Relaxed structures: ScBi2SbTe6

In ScBi2SbTe6, one Te atom in 24 (site 1 of 6) was replaced by As or Se. All runs used one cell of 40 atoms, in which the atoms and the lattice relaxed.

ScBi2SbTe6 (Pm), relaxed in r2SCAN+D3(BJ) (our DFT code):
{"group": "Pm", "cell": {"a": 7.476, "b": 4.28, "c": 10.73, "beta": 103.63}, "sites": [["Bi", "1a", 0.6094, 0, 0.8156], ["Bi", "1b", 0.0999, 0.5, 0.802], ["Sb", "1a", 0.4069, 0, 0.206], ["Sc", "1b", 0.8869, 0.5, 0.1791], ["Te", "1a", 0.2162, 0, 0.6413], ["Te", "1a", 0.7913, 0, 0.3385], ["Te", "1a", 0.9971, 0, 0.0161], ["Te", "1b", 0.2663, 0.5, 0.3465], ["Te", "1b", 0.5126, 0.5, 0.0128], ["Te", "1b", 0.7134, 0.5, 0.6422]]}

ScBi2SbTe6 (Pm), relaxed in HSE06+D3(BJ) (VASP):
{"group": "Pm", "cell": {"a": 7.333, "b": 4.201, "c": 10.257, "beta": 104.02}, "sites": [["Bi", "1a", 0.6071, 0, 0.8091], ["Bi", "1b", 0.0985, 0.5, 0.7966], ["Sb", "1a", 0.4088, 0, 0.2107], ["Sc", "1b", 0.8891, 0.5, 0.1843], ["Te", "1a", 0.0003, 0, 0.0174], ["Te", "1a", 0.212, 0, 0.6273], ["Te", "1a", 0.7967, 0, 0.3522], ["Te", "1b", 0.2697, 0.5, 0.3592], ["Te", "1b", 0.51, 0.5, 0.0147], ["Te", "1b", 0.7078, 0.5, 0.6286]]}

As substituting for Te (site 1 of 6) in ScBi2SbTe6 (Pm), 1 in 24, relaxed in r2SCAN+D3(BJ) (our DFT code):
40
Lattice="4.9434 0 10.2692 -7.4641 8.5091 0.0233 -7.4641 -8.5091 0.0233" pbc="T T T"
Te -3.668 -2.14 0.145
Te -3.668 2.14 0.145
Te -7.525 -4.233 0.206
Te -11.118 -2.129 0.168
Te -7.517 0 0.217
As -0.052 0 0.167
Te -11.118 2.129 0.168
Te -7.525 4.233 0.206
Sc -1.226 -2.04 1.764
Sc -1.226 2.04 1.764
Sc -8.76 -2.106 1.923
Sc -8.76 2.106 1.923
Sb -12.605 0 2.006
Sb -4.945 0 2.138
Sb -4.935 -4.258 2.153
Sb -4.935 4.258 2.153
Te -2.376 -4.201 3.487
Te -9.971 0 3.484
Te -2.375 0 3.495
Te -2.376 4.201 3.487
Te -6.363 -6.392 3.608
Te -6.34 -2.125 3.635
Te -6.34 2.125 3.635
Te -6.363 6.392 3.608
Te -3.737 -2.121 6.542
Te -3.737 2.121 6.542
Te -3.721 -6.403 6.597
Te -7.51 -4.193 6.616
Te -7.514 0 6.64
Te 0.051 0 6.587
Te -7.51 4.193 6.616
Te -3.721 6.403 6.597
Bi -1.257 -2.14 8.231
Bi -1.257 2.14 8.231
Bi -4.991 -4.251 8.312
Bi -4.972 0 8.342
Bi -4.991 4.251 8.312
Bi 2.582 0 8.444
Bi -8.815 -2.024 8.461
Bi -8.815 2.024 8.461

As substituting for Te (site 1 of 6) in ScBi2SbTe6 (Pm), 1 in 24, relaxed in rVV10 (our DFT code):
40
Lattice="5.0289 0 10.2256 -7.6127 8.6844 0.0326 -7.6127 -8.6844 0.0326" pbc="T T T"
Te -7.682 -4.319 0.237
Te -11.326 -2.172 0.191
Te -3.718 -2.18 0.159
Te -7.675 0 0.246
As -0.064 0 0.198
Te -11.326 2.172 0.191
Te -3.718 2.18 0.159
Te -7.682 4.319 0.237
Sc -1.24 -2.078 1.792
Sc -1.24 2.078 1.792
Sc -8.939 -2.147 1.963
Sc -8.939 2.147 1.963
Sb -12.88 0 2.058
Sb -5.033 -4.343 2.189
Sb -5.049 0 2.176
Sb -5.033 4.343 2.189
Te -2.396 -4.29 3.533
Te -10.122 0 3.549
Te -2.394 0 3.542
Te -2.396 4.29 3.533
Te -6.507 -6.513 3.681
Te -6.485 -2.169 3.695
Te -6.485 2.169 3.695
Te -6.507 6.513 3.681
Te -3.817 -2.164 6.448
Te -3.817 2.164 6.448
Te -3.808 -6.526 6.492
Te -7.682 -4.279 6.536
Te -7.685 0 6.548
Te 0.02 0 6.497
Te -7.682 4.279 6.536
Te -3.808 6.526 6.492
Bi -5.106 -4.332 8.24
Bi -1.301 -2.189 8.187
Bi -1.301 2.189 8.187
Bi -5.106 4.332 8.24
Bi -5.089 0 8.26
Bi 2.602 0 8.324
Bi -9.007 -2.069 8.403
Bi -9.007 2.069 8.403

As substituting for Te (site 1 of 6) in ScBi2SbTe6 (Pm), 1 in 24, relaxed in HSE06+D3(BJ) (VASP):
40
Lattice="4.8361 0 9.8327 -7.323 8.3372 0.0324 -7.323 -8.3372 0.0324" pbc="T T T"
Te -7.361 -4.141 0.222
Te -10.929 -2.084 0.194
Te -3.617 -2.098 0.162
Te -7.354 0 0.227
As -0.03 0 0.17
Te -10.929 2.084 0.194
Te -3.617 2.098 0.162
Te -7.361 4.141 0.222
Sc -1.198 -1.999 1.736
Sc -1.198 1.999 1.736
Sc -8.596 -2.066 1.896
Sc -8.596 2.066 1.896
Sb -12.383 0 1.989
Sb -4.845 -4.173 2.113
Sb -4.851 0 2.101
Sb -4.845 4.173 2.113
Te -2.324 -4.112 3.464
Te -9.783 0 3.477
Te -2.324 0 3.481
Te -2.324 4.112 3.464
Te -6.254 -6.252 3.594
Te -6.233 -2.08 3.605
Te -6.233 2.08 3.605
Te -6.254 6.252 3.594
Te -3.672 -6.267 6.197
Te -7.376 -4.106 6.222
Te -3.681 -2.078 6.153
Te -7.386 0 6.225
Te 0.044 0 6.188
Te -3.681 2.078 6.153
Te -7.376 4.106 6.222
Te -3.672 6.267 6.197
Bi -1.244 -2.096 7.844
Bi -1.244 2.096 7.844
Bi -4.907 -4.162 7.923
Bi -4.892 0 7.94
Bi -4.907 4.162 7.923
Bi 2.523 0 8.03
Bi -8.654 -1.989 8.055
Bi -8.654 1.989 8.055

Se substituting for Te (site 1 of 6) in ScBi2SbTe6 (Pm), 1 in 24, relaxed in r2SCAN+D3(BJ) (our DFT code):
40
Lattice="4.9543 0 10.4005 -7.4653 8.5303 0.0159 -7.4653 -8.5303 0.0159" pbc="T T T"
Te -11.138 -2.137 0.148
Te -3.674 -2.131 0.136
Te -11.138 2.137 0.148
Te -3.674 2.131 0.136
Te -7.523 -4.28 0.176
Te -7.531 0 0.187
Te -7.523 4.28 0.176
Se -0.172 0 0.255
Sc -1.242 -2.014 1.79
Sc -1.242 2.014 1.79
Sc -8.772 -2.147 1.885
Sc -8.772 2.147 1.885
Sb -12.451 0 2.149
Sb -4.924 -4.264 2.161
Sb -4.95 0 2.167
Sb -4.924 4.264 2.161
Te -2.377 -4.21 3.497
Te -9.919 0 3.524
Te -2.377 4.21 3.497
Te -6.348 -6.399 3.622
Te -6.355 -2.135 3.626
Te -2.409 0 3.551
Te -6.355 2.135 3.626
Te -6.348 6.399 3.622
Te -3.754 -6.403 6.69
Te -7.488 -4.224 6.718
Te -3.74 -2.132 6.682
Te -7.463 0 6.679
Te 0.054 0 6.713
Te -3.74 2.132 6.682
Te -7.488 4.224 6.718
Te -3.754 6.403 6.69
Bi -8.746 -2.116 8.386
Bi -1.268 -2.135 8.372
Bi -8.746 2.116 8.386
Bi -1.268 2.135 8.372
Bi -4.952 -4.262 8.503
Bi -4.962 0 8.482
Bi 2.529 0 8.535
Bi -4.952 4.262 8.503

Se substituting for Te (site 1 of 6) in ScBi2SbTe6 (Pm), 1 in 24, relaxed in rVV10 (our DFT code):
40
Lattice="5.0485 0 10.3264 -7.6099 8.7006 0.017 -7.6099 -8.7006 0.017" pbc="T T T"
Te -3.73 -2.173 0.146
Te -3.73 2.173 0.146
Te -7.682 -4.365 0.2
Te -11.344 -2.177 0.161
Te -7.69 0 0.213
Te -11.344 2.177 0.161
Te -7.682 4.365 0.2
Se -0.172 0 0.271
Sc -1.263 -2.046 1.811
Sc -1.263 2.046 1.811
Sc -8.949 -2.191 1.917
Sc -8.949 2.191 1.917
Sb -5.023 -4.348 2.189
Sb -12.696 0 2.183
Sb -5.052 0 2.193
Sb -5.023 4.348 2.189
Te -2.402 -4.291 3.54
Te -2.402 4.291 3.54
Te -10.09 0 3.573
Te -2.432 0 3.593
Te -6.495 -6.524 3.677
Te -6.501 -2.176 3.679
Te -6.501 2.176 3.679
Te -6.495 6.524 3.677
Te -3.806 -2.176 6.544
Te -3.806 2.176 6.544
Te -3.819 -6.529 6.554
Te -7.637 -4.313 6.593
Te -7.618 0 6.561
Te 0.043 0 6.584
Te -7.637 4.313 6.593
Te -3.819 6.529 6.554
Bi -8.917 -2.16 8.304
Bi -1.294 -2.178 8.285
Bi -8.917 2.16 8.304
Bi -1.294 2.178 8.285
Bi -5.051 -4.346 8.379
Bi -5.056 0 8.356
Bi 2.576 0 8.402
Bi -5.051 4.346 8.379

Se substituting for Te (site 1 of 6) in ScBi2SbTe6 (Pm), 1 in 24, relaxed in HSE06+D3(BJ) (VASP):
40
Lattice="4.8568 0 9.9233 -7.3163 8.3746 0.0141 -7.3163 -8.3746 0.0141" pbc="T T T"
Te -3.619 -2.092 0.148
Te -3.619 2.092 0.148
Te -7.351 -4.196 0.186
Te -10.942 -2.096 0.159
Te -7.359 0 0.195
Se -0.12 0 0.242
Te -10.942 2.096 0.159
Te -7.351 4.196 0.186
Sc -1.211 -1.987 1.758
Sc -1.211 1.987 1.758
Sc -8.596 -2.102 1.851
Sc -8.596 2.102 1.851
Sb -4.83 -4.184 2.11
Sb -12.222 0 2.089
Sb -4.847 0 2.116
Sb -4.83 4.184 2.11
Te -2.326 -4.13 3.47
Te -9.728 0 3.493
Te -2.348 0 3.519
Te -2.326 4.13 3.47
Te -6.233 -6.274 3.589
Te -6.236 -2.093 3.589
Te -6.236 2.093 3.589
Te -6.233 6.274 3.589
Te -3.683 -6.28 6.241
Te -3.671 -2.094 6.238
Te -7.311 0 6.23
Te -3.671 2.094 6.238
Te -3.683 6.28 6.241
Te -7.329 -4.148 6.27
Te 0.059 0 6.261
Te -7.329 4.148 6.27
Bi -1.236 -2.097 7.929
Bi -1.236 2.097 7.929
Bi -4.854 -4.184 8.048
Bi -8.572 -2.068 7.952
Bi -4.86 0 8.029
Bi -8.572 2.068 7.952
Bi -4.854 4.184 8.048
Bi 2.488 0 8.071
